Relaxed structures: Ge2Si3

Biaxial strain was applied to Ge2Si3 in the (001) plane. Positive strain is tensile. Indices refer to the conventional cell of the ordered crystal (C2/m). On the cubic axes of the simpler crystal in which Si and Ge aren't told apart, (001) is of the type {511}. The atoms and the rest of the lattice relaxed, so that the only stress is the imposed one.

Ge2Si3 (C2/m), relaxed in PBEsol (GPAW):
{"group": "C2/m", "cell": {"a": 20.323, "b": 3.914, "c": 5.529, "beta": 105.74}, "sites": [["Ge", "4i", 0.0512, 0.5, 0.4217], ["Ge", "4i", 0.2491, 0, 0.3674], ["Si", "4i", 0.05, 0, 0.1683], ["Si", "4i", 0.1479, 0, 0.0181], ["Si", "4i", 0.1499, 0.5, 0.7794]]}

Ge2Si3 (C2/m), -2.4% biaxial strain in the (001) plane, relaxed in PBEsol (GPAW):
{"group": "P-1", "cell": {"a": 3.82, "b": 5.62, "c": 10.102, "alpha": 105.21, "beta": 100.88, "gamma": 90.0}, "sites": [["Ge", "2i", 0.2486, 0.367, 0.4973], ["Ge", "2i", 0.4484, 0.5776, 0.8969], ["Si", "2i", 0.0496, 0.1682, 0.0993], ["Si", "2i", 0.1482, 0.0185, 0.2963], ["Si", "2i", 0.3504, 0.2213, 0.7009]]}

Ge2Si3 (C2/m), -1.2% biaxial strain in the (001) plane, relaxed in PBEsol (GPAW):
{"group": "P-1", "cell": {"a": 3.867, "b": 5.574, "c": 10.226, "alpha": 105.35, "beta": 100.89, "gamma": 90.0}, "sites": [["Ge", "2i", 0.2489, 0.3673, 0.4977], ["Ge", "2i", 0.4486, 0.5779, 0.8973], ["Si", "2i", 0.0498, 0.1683, 0.0996], ["Si", "2i", 0.148, 0.0183, 0.296], ["Si", "2i", 0.3503, 0.2209, 0.7005]]}

Ge2Si3 (C2/m), +1.2% biaxial strain in the (001) plane, relaxed in PBEsol (GPAW):
{"group": "P-1", "cell": {"a": 3.961, "b": 5.483, "c": 10.441, "alpha": 75.15, "beta": 79.08, "gamma": 90.0}, "sites": [["Ge", "2i", 0.2492, 0.1309, 0.5015], ["Ge", "2i", 0.449, 0.3194, 0.102], ["Si", "2i", 0.0501, 0.932, 0.8998], ["Si", "2i", 0.1478, 0.2776, 0.7044], ["Si", "2i", 0.35, 0.4797, 0.3001]]}

Ge2Si3 (C2/m), +2.4% biaxial strain in the (001) plane, relaxed in PBEsol (GPAW):
{"group": "P-1", "cell": {"a": 4.008, "b": 5.437, "c": 10.53, "alpha": 75.79, "beta": 79.04, "gamma": 90.0}, "sites": [["Ge", "2i", 0.2494, 0.1311, 0.5013], ["Ge", "2i", 0.4491, 0.3193, 0.1018], ["Si", "2i", 0.0502, 0.9323, 0.8996], ["Si", "2i", 0.1477, 0.2776, 0.7046], ["Si", "2i", 0.3499, 0.4798, 0.3003]]}

Ge2Si3 (C2/m), +2.4% biaxial strain in the (001) plane, other dimensions held, relaxed in PBEsol (GPAW):
{"group": "P-1", "cell": {"a": 4.008, "b": 5.539, "c": 10.535, "alpha": 104.54, "beta": 100.96, "gamma": 90.04}, "sites": [["Ge", "2i", 0.2494, 0.1309, 0.4987], ["Ge", "2i", 0.4491, 0.3192, 0.8981], ["Si", "2i", 0.0502, 0.9322, 0.1004], ["Si", "2i", 0.1477, 0.2776, 0.2955], ["Si", "2i", 0.3499, 0.4798, 0.6999]]}
